Relaxed structures: Mn3GaN

Biaxial strain was applied to Mn3GaN in the (001) plane. Positive strain is tensile. The atoms and the rest of the lattice relaxed, so that the only stress is the imposed one.

Mn3GaN (Pm-3m), -0.8% biaxial strain in the (001) plane, spin-polarized, relaxed in PBEsol (VASP):
{"group": "P4/mmm", "cell": {"a": 3.696, "c": 3.742}, "sites": [["Ga", "1a", 0, 0, 0], ["Mn", "1c", 0.5, 0.5, 0], ["Mn", "2e", 0, 0.5, 0.5], ["N", "1d", 0.5, 0.5, 0.5]]}

Mn3GaN (Pm-3m), +0.8% biaxial strain in the (001) plane, spin-polarized, relaxed in PBEsol (VASP):
{"group": "P4/mmm", "cell": {"a": 3.756, "c": 3.711}, "sites": [["Ga", "1a", 0, 0, 0], ["Mn", "1c", 0.5, 0.5, 0], ["Mn", "2e", 0, 0.5, 0.5], ["N", "1d", 0.5, 0.5, 0.5]]}

Mn3GaN (Pm-3m), +1.6% biaxial strain in the (001) plane, spin-polarized, relaxed in PBEsol (VASP):
{"group": "P4/mmm", "cell": {"a": 3.786, "c": 3.697}, "sites": [["Ga", "1a", 0, 0, 0], ["Mn", "1c", 0.5, 0.5, 0], ["Mn", "2e", 0, 0.5, 0.5], ["N", "1d", 0.5, 0.5, 0.5]]}

Mn3GaN (Pm-3m), +1.6% biaxial strain in the (001) plane, other dimensions held, spin-polarized, relaxed in PBEsol (VASP):
{"group": "P4/mmm", "cell": {"a": 3.786, "c": 3.726}, "sites": [["Ga", "1a", 0, 0, 0], ["Mn", "1c", 0.5, 0.5, 0], ["Mn", "2e", 0, 0.5, 0.5], ["N", "1d", 0.5, 0.5, 0.5]]}
